Relaxed structures: V6MnCo

In V6MnCo, one Co atom in 4 was replaced by Ni or Ga. All runs used one cell of 32 atoms, in which the atoms and the lattice relaxed.

V6MnCo (P4/mmm), relaxed in HSE06:
{"group": "P4/mmm", "cell": {"a": 4.085, "c": 5.765}, "sites": [["Co", "1c", 0.5, 0.5, 0], ["Mn", "1b", 0, 0, 0.5], ["V", "1a", 0, 0, 0], ["V", "1d", 0.5, 0.5, 0.5], ["V", "4i", 0, 0.5, 0.2534]]}

Ni substituting for Co in V6MnCo (P4/mmm), 1 in 4, relaxed in r2SCAN:
{"group": "I4/mmm", "cell": {"a": 8.224, "c": 11.604}, "sites": [["Co", "2a", 0, 0, 0], ["Co", "4c", 0, 0.5, 0], ["Mn", "8f", 0.25, 0.25, 0.25], ["Ni", "2b", 0, 0, 0.5], ["V", "4d", 0, 0.5, 0.25], ["V", "4e", 0, 0, 0.2504], ["V", "8h", 0.2495, 0.2495, 0.5], ["V", "16n", 0, 0.2497, 0.1263], ["V", "16n", 0, 0.2518, 0.3726]]}

Ni substituting for Co in V6MnCo (P4/mmm), 1 in 4, relaxed in PBEsol:
{"group": "I4/mmm", "cell": {"a": 8.173, "c": 11.533}, "sites": [["Co", "2a", 0, 0, 0], ["Co", "4c", 0, 0.5, 0], ["Mn", "8f", 0.25, 0.25, 0.25], ["Ni", "2b", 0, 0, 0.5], ["V", "4d", 0, 0.5, 0.25], ["V", "4e", 0, 0, 0.2502], ["V", "8h", 0.2496, 0.2496, 0.5], ["V", "16n", 0, 0.2498, 0.1262], ["V", "16n", 0, 0.2516, 0.3727]]}

Ni substituting for Co in V6MnCo (P4/mmm), 1 in 4, relaxed in r2SCAN+rVV10:
{"group": "I4/mmm", "cell": {"a": 8.203, "c": 11.576}, "sites": [["Co", "2a", 0, 0, 0], ["Co", "4c", 0, 0.5, 0], ["Mn", "8f", 0.25, 0.25, 0.25], ["Ni", "2b", 0, 0, 0.5], ["V", "4d", 0, 0.5, 0.25], ["V", "4e", 0, 0, 0.2504], ["V", "8h", 0.2495, 0.2495, 0.5], ["V", "16n", 0, 0.2498, 0.1262], ["V", "16n", 0, 0.2518, 0.3727]]}

Ni substituting for Co in V6MnCo (P4/mmm), 1 in 4, relaxed in HSE06:
{"group": "I4/mmm", "cell": {"a": 8.178, "c": 11.538}, "sites": [["Co", "2a", 0, 0, 0], ["Co", "4c", 0, 0.5, 0], ["Mn", "8f", 0.25, 0.25, 0.25], ["Ni", "2b", 0, 0, 0.5], ["V", "4d", 0, 0.5, 0.25], ["V", "4e", 0, 0, 0.2505], ["V", "8h", 0.2494, 0.2494, 0.5], ["V", "16n", 0, 0.2494, 0.1265], ["V", "16n", 0, 0.2526, 0.372]]}

Ga substituting for Co in V6MnCo (P4/mmm), 1 in 4, relaxed in r2SCAN:
{"group": "I4/mmm", "cell": {"a": 8.254, "c": 11.655}, "sites": [["Co", "2a", 0, 0, 0], ["Co", "4c", 0, 0.5, 0], ["Ga", "2b", 0, 0, 0.5], ["Mn", "8f", 0.25, 0.25, 0.25], ["V", "4d", 0, 0.5, 0.25], ["V", "4e", 0, 0, 0.2508], ["V", "8h", 0.2485, 0.2485, 0.5], ["V", "16n", 0, 0.2494, 0.1258], ["V", "16n", 0, 0.2543, 0.3706]]}

Ga substituting for Co in V6MnCo (P4/mmm), 1 in 4, relaxed in PBEsol:
{"group": "I4/mmm", "cell": {"a": 8.201, "c": 11.584}, "sites": [["Co", "2a", 0, 0, 0], ["Co", "4c", 0, 0.5, 0], ["Ga", "2b", 0, 0, 0.5], ["Mn", "8f", 0.25, 0.25, 0.25], ["V", "4d", 0, 0.5, 0.25], ["V", "4e", 0, 0, 0.2506], ["V", "8h", 0.249, 0.249, 0.5], ["V", "16n", 0, 0.2493, 0.1257], ["V", "16n", 0, 0.2544, 0.3706]]}

Ga substituting for Co in V6MnCo (P4/mmm), 1 in 4, relaxed in r2SCAN+rVV10:
{"group": "I4/mmm", "cell": {"a": 8.232, "c": 11.627}, "sites": [["Co", "2a", 0, 0, 0], ["Co", "4c", 0, 0.5, 0], ["Ga", "2b", 0, 0, 0.5], ["Mn", "8f", 0.25, 0.25, 0.25], ["V", "4d", 0, 0.5, 0.25], ["V", "4e", 0, 0, 0.2507], ["V", "8h", 0.2486, 0.2486, 0.5], ["V", "16n", 0, 0.2494, 0.1258], ["V", "16n", 0, 0.2543, 0.3706]]}

Ga substituting for Co in V6MnCo (P4/mmm), 1 in 4, relaxed in HSE06:
{"group": "I4/mmm", "cell": {"a": 8.212, "c": 11.589}, "sites": [["Co", "2a", 0, 0, 0], ["Co", "4c", 0, 0.5, 0], ["Ga", "2b", 0, 0, 0.5], ["Mn", "8f", 0.25, 0.25, 0.25], ["V", "4d", 0, 0.5, 0.25], ["V", "4e", 0, 0, 0.2511], ["V", "8h", 0.2471, 0.2471, 0.5], ["V", "16n", 0, 0.2493, 0.1262], ["V", "16n", 0, 0.2554, 0.3693]]}
